Orthorhombic NaBO2 from first principles

NaBO2 was built from AgBS2 (Pmc21; itself made from GeSe by substitution) by replacing Ag by Na, then replacing S by O.

Method
Structure relaxed by PBE in the program VASP. Relaxed separately: the machine-learned potential MACE-MPA-0.

Computing times, on virtual CPUs of a shared server
Method | k-points | One run
PBE (VASP) | 10×7×3 | 56 s on 1 CPU
MACE-MPA-0 | n/a | under 1 s on 1 CPU
One run is the wall time to compute the 8-atom cell from scratch, at fixed geometry with those k-points, plus any analysis of its bands, orbitals and charges, which differs between methods.

A machine-learned potential finds that this structure, once disturbed, distorts and gains at least 9 meV per atom.

Properties
Property | PBE | MACE-MPA-0
Band gap (eV) | 2.58 | n/a
Formation energy (eV/atom) | −2.071 | −2.190
Volume per atom (Å³) | 11.52 | 11.53

In PBE the valence edge is mainly O p; the conduction edge is mainly O s and Na s. Local-orbital revPBE+D3(BJ) in the program CP2K has no result, as it failed a test of convergence. LAK in the program VASP has no result, as its relaxation didn't settle in 14 steps.

Stability
At 0 K, PBE finds it unstable against strain.

Structure
Orthorhombic, Amm2 (No. 38), with a = 2.542 Å, b = 3.434 Å, c = 10.553 Å
B 2b (1/2, 0, 0.0654)
O 2a (0, 0, 0.1370), 2b (1/2, 0, 0.9406)
Na 2a (0, 0, 0.3571)

B has 3 O at 1.32 to 1.48 Å.